Orthorhombic Mg2Gd5As6 from first principles

The starting structure is that of Eu5Sn2As6 (Pbam), with Eu replaced by Gd, and Sn replaced by Mg.

Method
VASP relaxed the atoms and the lattice in PBE+U, with PBE PAW potentials (Mg, As, Gd), a 520 eV cutoff, Gaussian smearing of 0.1 eV, U = 6 eV on Gd f and 2×2×7 k-points along the computed cell's own vectors. The spins are collinear and spin–orbit coupling is left out, so no moment has an orbital part. An atom's moment is the part within a sphere round it, so the atoms' moments needn't add up to the cell's. In a test, a search of spin orders like the one below ended with antiparallel spins for three in four known antiferromagnets, and with parallel ones for seven in eight ferromagnets.

Computing times, on virtual CPUs of a shared server
Method | k-points | Work | Runs | Total CPU time
PBE+U (VASP) | 2×2×7 | 1 cell of 26 atoms, relaxed | 4 | 25 h
A total includes any relaxation, mostly from another method's geometry, and further runs for band edges, spin states, other properties or references, whose cells and meshes can differ.

The PBE+U formation energy is against the pure elements, each relaxed by the same method, and has no fitted corrections. In a test on known compounds, such values lay typically 0.05 eV per atom from measured enthalpies, and over 0.18 in one case of ten. It doesn't show whether the crystal is stable against other compounds.

Structure
The crystal is orthorhombic (Pbam). Its 26-atom cell in POSCAR format:
Mg2Gd5As6
1.0
11.5617 0 0
0 13.348 0
0 0 4.1301
Mg As Gd
4 12 10
Direct
0.2956 0.3886 0.5
0.7044 0.6114 0.5
0.7956 0.1114 0.5
0.2044 0.8886 0.5
0.0667 0.3964 0.5
0.9333 0.6036 0.5
0.5667 0.1036 0.5
0.4333 0.8964 0.5
0.1658 0.0863 0.5
0.8342 0.9137 0.5
0.6658 0.4137 0.5
0.3342 0.5863 0.5
0.374 0.2961 0
0.626 0.7039 0
0.874 0.2039 0
0.126 0.7961 0
0.1212 0.2507 0
0.8788 0.7493 0
0.6212 0.2493 0
0.3788 0.7507 0
0.366 0.0675 0
0.634 0.9325 0
0.866 0.4325 0
0.134 0.5675 0
0 0 0
0.5 0.5 0

Spin moments in μB, in the same order of atoms:
PBE+U: 0.00 0.00 0.00 0.00 −0.07 −0.07 −0.07 −0.07 −0.06 −0.06 −0.06 −0.06 −0.05 −0.05 −0.05 −0.05 6.92 6.92 6.92 6.92 6.96 6.96 6.96 6.96 6.93 6.93

Results
Property | Method and value
Net spin moment of the 26-atom cell | PBE+U gives 71.68 μB
Formation energy | PBE+U gives −1.126 eV/atom
Volume | PBE+U gives 24.51 Å³ per atom

In PBE+U the state given has parallel spins, and no gap or one of under 0.1 eV. Its spins started with sizes of 7 μB on Gd. The crystal was first relaxed from a start with parallel spins, and two other patterns of signs were then tried at that geometry. The first state is the one given. The nearest other had antiparallel spins that don't cancel, with a net moment of 57.55 μB for this cell, and lay 2 meV per atom of Gd above it. So small a difference leaves the true order open. The relaxation kept the symmetry of the atoms and their starting spins. Any distortions of under 0.02 Å were then averaged out.